Hexagonal Ag2V3S6Se from first principles

The starting structure is a calculated one, made by putting other elements into a structure from the Materials Project or the Crystallography Open Database and relaxing it with the learned potential PET-OMat.

Structure relaxed by r2SCAN in our DFT code. Also run on that structure: the hybrid HSE06 (our DFT code). Relaxed separately: PBEsol (our DFT code) and the machine-learned potential SevenNet-0.

Computing times, on virtual CPUs of a shared AMD EPYC server
Method | k-points | One run
r2SCAN (our DFT code) | 6×6×4 | 63 s on 1 CPU
r2SCAN (VASP) | 6×6×4 | not given
PBEsol (our DFT code) | 6×6×4 | 31 s on 1 CPU
MS-PBEl (VASP) | 6×6×4 | not given
r2SCAN+rVV10 (our DFT code) | 6×6×4 | 49 s on 1 CPU
HSE06 (our DFT code) | 6×6×4 | 56 s on 6 CPUs
HSE06 (VASP) | 6×6×4 | not given
SevenNet-0 | n/a | under 1 s on 1 CPU
PBEsol+DMFT (w2dynamics) | 8×8×4 | not given
One run is the wall time to compute the 12-atom cell from scratch, at fixed geometry with those k-points, plus any analysis of its bands, orbitals and charges, which differs between methods. HSE06 (VASP) takes its exact exchange from every second k-point along each axis. DMFT's k-points and times are for primitive cells, which can have fewer atoms, and one run covers its bands and all the iterations of its loop.

The formation energy's elemental references include the S8 molecule. HSE06 tends to make a metal's bands too wide and its moments too large, so a GGA is often nearer to measurement. The density of states is a broadened average over interpolated bands, and can be 20% or more from the value at the Fermi level itself.

Property | r2SCAN | HSE06 | PBEsol | SevenNet-0
Formation energy (eV/atom) | −0.838 | n/a | −0.811 | −0.637
Volume per atom (Å³) | 17.24 | n/a | 16.46 | 17.51
Density of states within 0.4 eV of E_F (states/eV per atom) | 0.46 | 0.36 | 0.45 | n/a
Highest phonon at Γ (cm⁻¹) | n/a | n/a | 506 | 400

It has no band gap in r2SCAN, and the states at the Fermi level are mainly V d. It has none in HSE06 either. Dynamical mean-field theory (PBEsol+DMFT in w2dynamics; U = 4.9 eV and J = 0.64 eV on V d; a static U of 3 eV on S p and 3 eV on Se p) describes the paramagnet at 600 K. Such results depend on U and J, and some true Mott insulators stay metals. The paramagnet is a Fermi liquid. It has a mass enhancement of 1.4 and no large unscreened d moment.

At 0 K, PBEsol finds a vibration that is very soft or unstable.

The crystal is hexagonal (P-62m). Its primitive cell in fractional coordinates:
a, b, c = 5.518, 5.518, 7.846 Å; α, β, γ = 90°, 90°, 120°
S 0 0 0.3188
S 0 0 0.6812
S 0.3333 0.6667 0.3147
S 0.3333 0.6667 0.6853
S 0.6667 0.3333 0.3147
S 0.6667 0.3333 0.6853
V 0.3359 0 0.5
V 0.6641 0.6641 0.5
V 0 0.3359 0.5
Se 0 0 0
Ag 0.3333 0.6667 0
Ag 0.6667 0.3333 0